Relaxed structures: HfNb3Al2C2

In HfNb3Al2C2, every Nb atom was replaced by Ti or Ta. Each began in the structure of HfNb3Al2C2, and the atoms and the lattice relaxed within its symmetry.

HfTi3Al2C2 (P3m1), relaxed in PBE (VASP):
{"group": "P3m1", "cell": {"a": 3.126, "c": 13.905}, "sites": [["Al", "1a", 0, 0, 0.7528], ["Al", "1c", "2/3", "1/3", 0.2416], ["C", "1b", "1/3", "2/3", 0.5093], ["C", "1b", "1/3", "2/3", 0.9977], ["Hf", "1a", 0, 0, 0.4148], ["Ti", "1a", 0, 0, 0.0786], ["Ti", "1c", "2/3", "1/3", 0.5889], ["Ti", "1c", "2/3", "1/3", 0.9162]]}

HfTa3Al2C2 (P3m1), relaxed in r2SCAN (VASP):
{"group": "P3m1", "cell": {"a": 3.112, "c": 14.065}, "sites": [["Al", "1a", 0, 0, 0.7517], ["Al", "1c", "2/3", "1/3", 0.2441], ["C", "1b", "1/3", "2/3", 0.5058], ["C", "1b", "1/3", "2/3", 0.9978], ["Hf", "1a", 0, 0, 0.4118], ["Ta", "1a", 0, 0, 0.0863], ["Ta", "1c", "2/3", "1/3", 0.5937], ["Ta", "1c", "2/3", "1/3", 0.9088]]}

HfTa3Al2C2 (P3m1), relaxed in PBE (VASP):
{"group": "P3m1", "cell": {"a": 3.128, "c": 14.103}, "sites": [["Al", "1a", 0, 0, 0.7518], ["Al", "1c", "2/3", "1/3", 0.2439], ["C", "1b", "1/3", "2/3", 0.506], ["C", "1b", "1/3", "2/3", 0.9977], ["Hf", "1a", 0, 0, 0.412], ["Ta", "1a", 0, 0, 0.0857], ["Ta", "1c", "2/3", "1/3", 0.5936], ["Ta", "1c", "2/3", "1/3", 0.9092]]}
